Relaxed structures: Ba2ZrSnO6

One point defect at a time was put into Ba2ZrSnO6: O vacancy (next to 2 Sn); Ba vacancy; H interstitial. The perfect cell has 30 atoms. Its lattice was held, and the atoms relaxed.

A neutral O vacancy (next to 2 Sn) in Ba2ZrSnO6 (P4/mmm), 30-atom cell, relaxed in r2SCAN (VASP):
29
Lattice="-4.1885 -4.1605 4.1605 -4.1885 4.1605 4.1605 -4.1885 0 -8.321" pbc="T T T"
O -4.173 -0.003 -6.214
O -8.345 -2.071 -4.172
Zr -4.192 -0.003 -4.166
O -8.345 2.065 -4.172
O -6.265 -0.003 -4.105
Ba -6.335 -2.135 -2.136
O -8.389 -0.003 -2.068
O -4.057 -0.003 -2.053
Ba -6.335 2.13 -2.136
Ba -10.529 -1.989 -1.974
Ba -10.529 1.984 -1.974
O -8.356 -2.068 0.008
O -4.114 -2.058 -0.014
O -10.49 -0.003 -0.002
Sn -8.401 -0.003 -0.008
O -6.265 -0.003 -0.004
Sn -4.193 -0.003 -0.018
Sn -0.332 -0.003 0.013
O -8.356 2.063 0.008
O -4.114 2.053 -0.014
Ba -6.291 -2.034 2.014
O -8.351 -0.003 2.049
O -4.103 -0.003 2.039
Ba -6.291 2.029 2.014
O -10.448 -0.003 4.13
Zr -8.37 -0.003 4.145
O -6.269 -0.003 4.111
Zr -4.196 -0.003 4.168
O -8.357 -0.003 6.207

A neutral O vacancy (next to 2 Sn) in Ba2ZrSnO6 (P4/mmm), 30-atom cell, relaxed in PBEsol (VASP):
29
Lattice="-4.1725 -4.1415 4.1415 -4.1725 4.1415 4.1415 -4.1725 0 -8.2831" pbc="T T T"
O -4.168 -0.003 -6.19
O -8.319 -2.066 -4.154
O -8.319 2.061 -4.154
O -6.242 -0.003 -4.07
Zr -4.178 -0.003 -4.146
Ba -6.327 -2.14 -2.139
O -8.351 -0.003 -2.066
O -3.998 -0.003 -2.052
Ba -6.327 2.135 -2.139
Ba -10.507 -1.96 -1.945
Ba -10.507 1.954 -1.945
O -8.314 -2.066 0.007
O -4.08 -2.056 -0.009
O -10.439 -0.003 0
Sn -8.361 -0.003 -0.01
O -6.225 -0.003 -0.003
Sn -4.151 -0.003 -0.019
Sn -0.403 -0.003 0.017
O -8.314 2.06 0.007
O -4.08 2.051 -0.009
Ba -6.272 -2.015 1.992
O -8.3 -0.003 2.045
O -4.068 -0.003 2.039
Ba -6.272 2.009 1.992
O -10.407 -0.003 4.085
Zr -8.341 -0.003 4.126
O -6.245 -0.003 4.098
Zr -4.185 -0.003 4.149
O -8.343 -0.003 6.185

A neutral H interstitial in Ba2ZrSnO6 (P4/mmm), 30-atom cell, relaxed in r2SCAN (VASP):
31
Lattice="-4.1885 -4.1605 4.1605 -4.1885 4.1605 4.1605 -4.1885 0 -8.321" pbc="T T T"
O -4.21 -0.024 -6.23
O -6.283 -0.146 -4.161
Zr -8.356 -0.022 -4.164
Zr -4.21 -0.022 -4.157
O -8.212 2.054 -4.167
Ba -6.275 -2.116 -2.074
O -8.356 -0.024 -2.091
O -4.193 -0.023 -2.071
Ba -6.272 1.983 -1.94
O -6.293 -4.153 -0.01
O -8.542 -2.106 0.006
O -4.189 -2.114 0
H -10.471 -0.966 0
O -6.236 -0.078 -0.005
O -2.141 -0.078 0.005
O -10.471 0.003 0
Sn -8.269 -0.025 0.007
Sn -4.189 -0.049 0
Sn -0.108 -0.025 -0.007
O -4.189 2.041 0
O -8.335 2.055 0.023
Ba -2.105 1.983 1.94
Ba -6.281 -2.107 2.073
O -8.36 -0.039 2.094
O -4.184 -0.023 2.071
Ba -6.285 2.053 2.088
O -4.23 -2.105 4.138
Zr -8.377 -0.022 4.161
O -6.272 0.007 4.17
O -8.394 -0.039 6.227
Ba -6.29 2.045 6.235

A neutral H interstitial in Ba2ZrSnO6 (P4/mmm), 30-atom cell, relaxed in PBEsol (VASP):
31
Lattice="-4.1725 -4.1415 4.1415 -4.1725 4.1415 4.1415 -4.1725 0 -8.2831" pbc="T T T"
O -4.188 -0.02 -6.198
O -6.259 -0.245 -4.142
Zr -8.317 -0.018 -4.144
Zr -4.2 -0.018 -4.139
O -8.063 2.043 -4.139
Ba -6.241 -2.105 -2.065
O -8.33 -0.02 -2.085
O -4.175 -0.007 -2.071
Ba -6.249 1.976 -1.925
O -6.274 -4.094 -0.006
O -8.627 -2.099 -0.003
O -4.172 -2.11 0
H -10.431 -0.943 0
O -6.217 -0.123 -0.009
O -2.127 -0.123 0.009
O -10.431 0.046 0
Sn -8.245 -0.027 0.006
Sn -4.172 -0.047 0
Sn -0.1 -0.027 -0.006
O -4.172 2.042 0
O -8.249 2.05 0.04
Ba -2.096 1.976 1.925
Ba -6.247 -2.096 2.067
O -8.332 -0.046 2.088
O -4.17 -0.007 2.071
Ba -6.27 2.045 2.074
O -4.268 -2.091 4.101
Zr -8.345 -0.018 4.142
O -6.243 0.047 4.147
O -8.358 -0.046 6.195
Ba -6.277 2.037 6.207
